Relaxed structures: IrCo3Ni2

Films of IrCo3Ni2 with (11-20) faces were cut to different thicknesses. Each has the bulk's composition, and bare surfaces. The in-plane lattice was held at the bulk's, and all atoms relaxed.

The (11-20) surface of IrCo3Ni2 (P3m1), 3.8 Å film, spin-polarized, relaxed in PBEsol:
18
Lattice="12.0206 0 0 0 4.4221 0 0 0 15.5531" pbc="T T F"
Ir 5.017 2.271 6.48
Co 2.901 3.582 6.622
Co 0.967 2.285 6.657
Ni 9.049 2.285 6.653
Co 7.096 3.601 6.652
Ni 11.031 3.636 6.652
Co 1 0.078 7.777
Ir 4.985 0.078 7.777
Ni 9.053 0.105 7.777
Co 2.927 1.418 7.777
Co 7.062 1.402 7.777
Ni 11.037 1.396 7.777
Co 0.967 2.285 8.896
Ni 9.049 2.285 8.9
Co 2.901 3.582 8.931
Co 7.096 3.601 8.901
Ni 11.031 3.636 8.901
Ir 5.017 2.271 9.073

The (11-20) surface of IrCo3Ni2 (P3m1), 5.1 Å film, spin-polarized, relaxed in PBEsol:
24
Lattice="12.0206 0 0 0 4.4221 0 0 0 16.8296" pbc="T T F"
Ir 5.013 2.243 6.423
Co 0.967 2.326 6.737
Ni 9.045 2.277 6.701
Co 2.925 3.591 6.674
Co 7.083 3.587 6.681
Ni 11.027 3.642 6.708
Co 0.986 0.065 7.75
Co 2.92 1.43 7.735
Co 7.084 1.428 7.74
Ir 5.008 0.041 7.752
Ni 9.035 0.057 7.766
Ni 11.03 1.424 7.767
Co 0.986 2.276 9.08
Ir 5.008 2.252 9.077
Ni 9.035 2.268 9.063
Co 2.92 3.641 9.095
Co 7.084 3.639 9.09
Ni 11.03 3.635 9.063
Co 0.967 0.114 10.092
Ni 9.045 0.066 10.129
Co 7.083 1.376 10.149
Ni 11.027 1.431 10.122
Co 2.925 1.38 10.156
Ir 5.013 0.032 10.406

The (11-20) surface of IrCo3Ni2 (P3m1), 6.4 Å film, spin-polarized, relaxed in PBEsol:
30
Lattice="12.0206 0 0 0 4.4221 0 0 0 18.1061" pbc="T T F"
Ir 5.028 2.266 6.472
Co 0.943 2.275 6.719
Ni 9.064 2.261 6.727
Co 2.88 3.596 6.658
Co 7.122 3.615 6.678
Ni 11.03 3.648 6.728
Ir 4.994 0.055 7.672
Co 0.987 0.043 7.797
Ni 9.049 0.06 7.811
Co 2.893 1.436 7.763
Co 7.097 1.422 7.774
Ni 11.035 1.416 7.819
Co 0.99 2.22 9.053
Ir 5.011 2.235 9.053
Ni 9.03 2.234 9.053
Co 2.914 3.678 9.053
Co 7.082 3.692 9.053
Ni 11.04 3.665 9.053
Co 0.987 0.043 10.31
Ni 9.049 0.06 10.295
Co 2.893 1.436 10.344
Co 7.097 1.422 10.333
Ni 11.035 1.416 10.287
Ir 4.994 0.055 10.434
Co 0.943 2.275 11.388
Ni 9.064 2.261 11.38
Co 2.88 3.596 11.449
Co 7.122 3.615 11.428
Ni 11.03 3.648 11.378
Ir 5.028 2.266 11.634

The (11-20) surface of IrCo3Ni2 (P3m1), 7.7 Å film, spin-polarized, relaxed in PBEsol:
36
Lattice="12.0206 0 0 0 4.4221 0 0 0 19.3827" pbc="T T F"
Ir 5.027 2.25 6.408
Co 0.934 2.281 6.747
Ni 9.077 2.267 6.749
Co 2.889 3.589 6.677
Co 7.122 3.602 6.693
Ni 11.02 3.648 6.759
Ir 5.004 0.05 7.693
Co 2.891 1.44 7.742
Co 7.095 1.43 7.748
Co 0.986 0.031 7.799
Ni 9.041 0.064 7.845
Ni 11.04 1.41 7.861
Ir 5.002 2.236 8.993
Co 0.995 2.224 9.087
Ni 9.033 2.233 9.085
Co 2.905 3.69 9.081
Co 7.085 3.686 9.084
Ni 11.041 3.666 9.091
Co 0.995 0.013 10.296
Ni 9.033 0.022 10.297
Co 2.905 1.479 10.302
Co 7.085 1.475 10.298
Ni 11.041 1.455 10.292
Ir 5.002 0.025 10.39
Ni 9.041 2.275 11.538
Ni 11.04 3.621 11.522
Co 0.986 2.242 11.584
Co 7.095 3.641 11.635
Co 2.891 3.651 11.641
Ir 5.004 2.261 11.689
Co 0.934 0.07 12.636
Ni 9.077 0.056 12.634
Ni 11.02 1.437 12.623
Co 2.889 1.378 12.706
Co 7.122 1.391 12.689
Ir 5.027 0.039 12.975
